Relaxed structures: HfTi3N4

In HfTi3N4, every Hf atom was replaced by Zr, Nb or Mo. Each began in the structure of HfTi3N4, and the atoms and the lattice relaxed within its symmetry.

HfTi3N4 (Pmmm), relaxed in r2SCAN+SOC:
{"group": "Pmmm", "cell": {"a": 3.063, "b": 4.317, "c": 6.11}, "sites": [["Hf", "1f", 0.5, 0.5, 0], ["N", "1b", 0.5, 0, 0], ["N", "1d", 0.5, 0, 0.5], ["N", "2r", 0, 0.5, 0.2565], ["Ti", "1h", 0.5, 0.5, 0.5], ["Ti", "2q", 0, 0, 0.2645]]}

ZrTi3N4 (Pmmm), relaxed in r2SCAN+SOC:
{"group": "Pmmm", "cell": {"a": 3.064, "b": 4.343, "c": 6.135}, "sites": [["N", "1b", 0.5, 0, 0], ["N", "1d", 0.5, 0, 0.5], ["N", "2r", 0, 0.5, 0.2624], ["Ti", "1h", 0.5, 0.5, 0.5], ["Ti", "2q", 0, 0, 0.2621], ["Zr", "1f", 0.5, 0.5, 0]]}

NbTi3N4 (Pmmm), relaxed in PBEsol:
{"group": "Pmmm", "cell": {"a": 3.001, "b": 4.26, "c": 6.019}, "sites": [["N", "1b", 0.5, 0, 0], ["N", "1d", 0.5, 0, 0.5], ["N", "2r", 0, 0.5, 0.2601], ["Nb", "1f", 0.5, 0.5, 0], ["Ti", "1h", 0.5, 0.5, 0.5], ["Ti", "2q", 0, 0, 0.2547]]}

NbTi3N4 (Pmmm), relaxed in r2SCAN+SOC:
{"group": "Pmmm", "cell": {"a": 3.019, "b": 4.288, "c": 6.065}, "sites": [["N", "1b", 0.5, 0, 0], ["N", "1d", 0.5, 0, 0.5], ["N", "2r", 0, 0.5, 0.2606], ["Nb", "1f", 0.5, 0.5, 0], ["Ti", "1h", 0.5, 0.5, 0.5], ["Ti", "2q", 0, 0, 0.2548]]}

MoTi3N4 (Pmmm), unstable to distortion according to a learned potential, relaxed in PBEsol:
{"group": "Pmmm", "cell": {"a": 2.97, "b": 4.231, "c": 5.995}, "sites": [["Mo", "1f", 0.5, 0.5, 0], ["N", "1b", 0.5, 0, 0], ["N", "1d", 0.5, 0, 0.5], ["N", "2r", 0, 0.5, 0.2595], ["Ti", "1h", 0.5, 0.5, 0.5], ["Ti", "2q", 0, 0, 0.2512]]}

MoTi3N4 (Pmmm), unstable to distortion according to a learned potential, relaxed in r2SCAN+SOC:
{"group": "Pmmm", "cell": {"a": 2.988, "b": 4.264, "c": 6.039}, "sites": [["Mo", "1f", 0.5, 0.5, 0], ["N", "1b", 0.5, 0, 0], ["N", "1d", 0.5, 0, 0.5], ["N", "2r", 0, 0.5, 0.2609], ["Ti", "1h", 0.5, 0.5, 0.5], ["Ti", "2q", 0, 0, 0.2503]]}

NbTi3N4 (Pmmm), held on the lattice of HfTi3N4, relaxed in r2SCAN:
{"group": "Pmmm", "cell": {"a": 3.063, "b": 4.318, "c": 6.111}, "sites": [["N", "1b", 0.5, 0, 0], ["N", "1d", 0.5, 0, 0.5], ["N", "2r", 0, 0.5, 0.26], ["Nb", "1f", 0.5, 0.5, 0], ["Ti", "1h", 0.5, 0.5, 0.5], ["Ti", "2q", 0, 0, 0.2552]]}

NbTi3N4 (Pmmm), held on the lattice of HfTi3N4, relaxed in PBEsol:
{"group": "Pmmm", "cell": {"a": 3.039, "b": 4.294, "c": 6.07}, "sites": [["N", "1b", 0.5, 0, 0], ["N", "1d", 0.5, 0, 0.5], ["N", "2r", 0, 0.5, 0.2595], ["Nb", "1f", 0.5, 0.5, 0], ["Ti", "1h", 0.5, 0.5, 0.5], ["Ti", "2q", 0, 0, 0.2549]]}

NbTi3N4 (Pmmm), held on the lattice of HfTi3N4, relaxed in r2SCAN+SOC:
{"group": "Pmmm", "cell": {"a": 3.063, "b": 4.317, "c": 6.11}, "sites": [["N", "1b", 0.5, 0, 0], ["N", "1d", 0.5, 0, 0.5], ["N", "2r", 0, 0.5, 0.26], ["Nb", "1f", 0.5, 0.5, 0], ["Ti", "1h", 0.5, 0.5, 0.5], ["Ti", "2q", 0, 0, 0.2552]]}
